Relaxed structures: Rb2TcF6

One point defect at a time was put into Rb2TcF6: F vacancy; Rb vacancy; F interstitial. The perfect cell has 27 atoms. Its lattice was held, and the atoms relaxed.

Rb2TcF6 (P-3m1), relaxed in r2SCAN+D3(BJ):
{"group": "P-3m1", "cell": {"a": 5.924, "c": 4.713}, "sites": [["F", "6i", 0.1579, 0.3158, 0.2266], ["Rb", "2d", "1/3", "2/3", 0.7083], ["Tc", "1a", 0, 0, 0]]}

A neutral F vacancy in Rb2TcF6 (P-3m1), 27-atom cell, relaxed in r2SCAN:
26
Lattice="-5.9545 0 -4.7573 2.9772 5.1567 -4.7573 2.9772 -5.1567 -4.7573" pbc="T T T"
F 1.378 -0.74 -10.661
F -1.418 -0.815 -10.629
F -0.076 1.697 -10.585
Tc -0.021 0.027 -9.544
F -1.427 -4.476 -8.701
F -2.791 3.482 -8.672
F 0.017 -1.625 -8.493
F 1.386 0.834 -8.459
F 4.522 0.844 -8.517
F -1.427 0.78 -8.433
Rb -2.908 -1.799 -8.222
Rb 2.965 -1.688 -8.142
Rb 0.068 3.397 -8.028
Rb 2.923 1.575 -6.167
Rb -2.877 1.818 -6.187
Rb -0.045 -3.388 -6.126
F 2.901 -3.469 -5.829
F 1.448 4.37 -5.789
F -1.462 -0.798 -5.703
F 1.367 -0.835 -5.735
F 0.005 1.614 -5.74
Tc -0.01 -0.005 -4.636
F -1.396 0.837 -3.576
F 0.029 -1.596 -3.493
F 1.427 0.761 -3.541
Tc -0.024 0.008 -0.109

A neutral F vacancy in Rb2TcF6 (P-3m1), 27-atom cell, relaxed in PBEsol:
26
Lattice="-5.9403 0 -4.7929 2.9702 5.1445 -4.7929 2.9702 -5.1445 -4.7929" pbc="T T T"
F 1.376 -0.736 -10.757
F -1.417 -0.8 -10.727
F -0.073 1.69 -10.686
Tc -0.02 0.033 -9.64
F -1.384 -4.479 -8.825
F -2.739 3.449 -8.778
F 0.015 -1.612 -8.588
F 1.386 0.835 -8.552
F 4.485 0.852 -8.591
F -1.423 0.781 -8.523
Rb -2.888 -1.772 -8.316
Rb 2.926 -1.71 -8.197
Rb 0.09 3.395 -8.071
Rb -0.04 -3.385 -6.184
Rb 2.892 1.576 -6.185
Rb -2.86 1.814 -6.24
F 2.868 -3.45 -5.839
F -0.002 1.597 -5.764
F 1.413 4.351 -5.781
F -1.442 -0.81 -5.713
F 1.372 -0.839 -5.749
Tc 2.913 -5.123 -4.845
Tc -0.006 -0.009 -4.649
F -1.393 0.836 -3.593
F 1.421 0.769 -3.563
F 0.042 -1.587 -3.498

A neutral F vacancy in Rb2TcF6 (P-3m1), 27-atom cell, relaxed in r2SCAN+D3(BJ):
26
Lattice="-5.9235 0 -4.7134 2.9618 5.1299 -4.7134 2.9618 -5.1299 -4.7134" pbc="T T T"
F 1.38 -0.741 -10.568
F -1.416 -0.815 -10.535
F -0.076 1.697 -10.491
Tc -0.02 0.026 -9.453
F -1.418 -4.443 -8.602
F -2.786 3.458 -8.58
F 0.018 -1.623 -8.403
F 1.388 0.833 -8.373
F 4.502 0.84 -8.425
F -1.427 0.78 -8.346
Rb -2.893 -1.785 -8.138
Rb 2.955 -1.678 -8.072
Rb 0.06 3.378 -7.966
Rb -0.046 -3.372 -6.07
Rb 2.908 1.571 -6.1
Rb -2.866 1.808 -6.122
F 2.894 -3.443 -5.788
F 1.441 4.344 -5.751
F -1.464 -0.797 -5.667
F 1.367 -0.836 -5.695
F 0.006 1.612 -5.698
Tc -0.012 -0.007 -4.599
F 0.029 -1.598 -3.458
F -1.399 0.835 -3.544
F 1.423 0.754 -3.501
Tc -0.021 0.009 -0.112

A neutral Rb vacancy in Rb2TcF6 (P-3m1), 27-atom cell, relaxed in r2SCAN:
{"group": "R3", "cell": {"a": 10.313, "c": 14.272}, "sites": [["F", "9b", 0.0006, 0.8251, 0.259], ["F", "9b", 0.0028, 0.8192, 0.9276], ["F", "9b", 0.0075, 0.5126, 0.0746], ["F", "9b", 0.1535, 0.671, 0.2561], ["F", "9b", 0.1538, 0.817, 0.7418], ["F", "9b", 0.1568, 0.8206, 0.076], ["Rb", "3a", 0, 0, 0.0977], ["Rb", "3a", 0, 0, 0.4354], ["Rb", "9b", 0.0124, 0.3432, 0.5649], ["Tc", "9b", 0.001, 0.6637, 0.001]]}

A neutral Rb vacancy in Rb2TcF6 (P-3m1), 27-atom cell, relaxed in PBEsol:
{"group": "R3", "cell": {"a": 10.289, "c": 14.379}, "sites": [["F", "9b", 0.0028, 0.82, 0.5953], ["F", "9b", 0.009, 0.5126, 0.7407], ["F", "9b", 0.1524, 0.816, 0.4083], ["F", "9b", 0.1533, 0.6717, 0.9236], ["F", "9b", 0.1574, 0.8205, 0.7423], ["F", "9b", 0.1585, 0.667, 0.5926], ["Rb", "3a", 0, 0, 0.1027], ["Rb", "3a", 0, 0, 0.7645], ["Rb", "9b", 0.0157, 0.3461, 0.2302], ["Tc", "9b", 0.002, 0.6639, 0.6678]]}

A neutral Rb vacancy in Rb2TcF6 (P-3m1), 27-atom cell, relaxed in r2SCAN+D3(BJ):
{"group": "R3", "cell": {"a": 10.26, "c": 14.14}, "sites": [["F", "9b", 0.0014, 0.8258, 0.2586], ["F", "9b", 0.0021, 0.8192, 0.9268], ["F", "9b", 0.0061, 0.5112, 0.0752], ["F", "9b", 0.1551, 0.6704, 0.2557], ["F", "9b", 0.1553, 0.819, 0.7421], ["F", "9b", 0.1568, 0.8209, 0.0763], ["Rb", "3a", 0, 0, 0.0969], ["Rb", "3a", 0, 0, 0.4341], ["Rb", "9b", 0.0109, 0.3423, 0.566], ["Tc", "9b", 0.0036, 0.6702, 0.3343]]}

A neutral F interstitial in Rb2TcF6 (P-3m1), 27-atom cell, relaxed in r2SCAN:
28
Lattice="-5.9545 0 -4.7573 2.9772 5.1567 -4.7573 2.9772 -5.1567 -4.7573" pbc="T T T"
F -1.29 -0.827 -10.772
F 1.078 -0.751 -10.8
F -0.11 1.763 -10.518
Tc -0.115 0.082 -9.517
F -1.97 0.606 -9.071
F 1.733 0.596 -9.012
F -1.658 -4.342 -8.576
F -0.089 -1.651 -8.592
F -3.068 3.535 -8.639
F 4.531 0.825 -8.509
Rb -3.076 -1.743 -8.179
Rb -0.145 3.559 -8.194
Rb 2.925 -1.675 -8.095
F -0.139 0.834 -7.773
Rb 2.754 1.747 -6.431
Rb -0.094 -3.318 -6.328
Rb -2.994 1.766 -6.313
F -4.677 -0.757 -5.98
F 2.879 -3.48 -5.895
F -1.499 -0.68 -5.879
F 1.471 4.425 -5.948
F 1.302 -0.692 -5.844
F -0.094 1.839 -5.572
Tc -0.113 0.076 -4.767
F -0.131 -1.62 -3.828
F -1.53 0.793 -3.675
F 1.234 0.778 -3.608
Tc -0.091 0.029 -0.125

A neutral F interstitial in Rb2TcF6 (P-3m1), 27-atom cell, relaxed in PBEsol:
28
Lattice="-5.9403 0 -4.7929 2.9702 5.1445 -4.7929 2.9702 -5.1445 -4.7929" pbc="T T T"
F -1.268 -0.841 -10.865
F 1.086 -0.759 -10.879
F -0.098 1.751 -10.599
Tc -0.111 0.074 -9.599
F -1.967 0.564 -9.172
F 1.731 0.555 -9.083
F -3.057 3.533 -8.71
F -1.661 -4.32 -8.645
F -0.095 -1.633 -8.645
F 4.51 0.826 -8.578
Rb -0.151 3.581 -8.288
Rb -3.078 -1.742 -8.231
Rb 2.932 -1.688 -8.154
F -0.149 0.893 -7.877
Rb 2.742 1.743 -6.473
Rb -0.103 -3.31 -6.362
Rb -2.978 1.764 -6.353
F -4.664 -0.746 -6.016
F 1.469 4.416 -5.986
F 2.861 -3.464 -5.928
F -1.497 -0.666 -5.91
F 1.293 -0.685 -5.874
F -0.086 1.819 -5.606
Tc 2.875 -5.108 -4.919
Tc -0.112 0.072 -4.784
F -0.14 -1.623 -3.852
F -1.524 0.794 -3.69
F 1.24 0.769 -3.624

A neutral F interstitial in Rb2TcF6 (P-3m1), 27-atom cell, relaxed in r2SCAN+D3(BJ):
28
Lattice="-5.9235 0 -4.7134 2.9618 5.1299 -4.7134 2.9618 -5.1299 -4.7134" pbc="T T T"
F -1.302 -0.823 -10.67
F 1.073 -0.747 -10.716
F -0.11 1.76 -10.433
Tc -0.113 0.084 -9.429
F -1.959 0.624 -8.971
F 1.731 0.603 -8.93
F -3.056 3.505 -8.552
F -1.64 -4.317 -8.492
F -0.083 -1.651 -8.513
F 4.503 0.825 -8.419
Rb -3.056 -1.733 -8.112
Rb -0.145 3.532 -8.122
Rb 2.908 -1.663 -8.021
F -0.127 0.817 -7.68
Rb 2.736 1.741 -6.368
Rb -0.088 -3.296 -6.271
Rb -2.98 1.752 -6.249
F -4.649 -0.763 -5.932
F 1.452 4.398 -5.896
F 2.864 -3.457 -5.846
F -1.499 -0.687 -5.833
F 1.307 -0.695 -5.795
F -0.097 1.843 -5.522
Tc -0.112 0.076 -4.728
F -0.128 -1.618 -3.79
F -1.531 0.791 -3.64
F 1.234 0.78 -3.572
Tc -0.092 0.026 -0.122
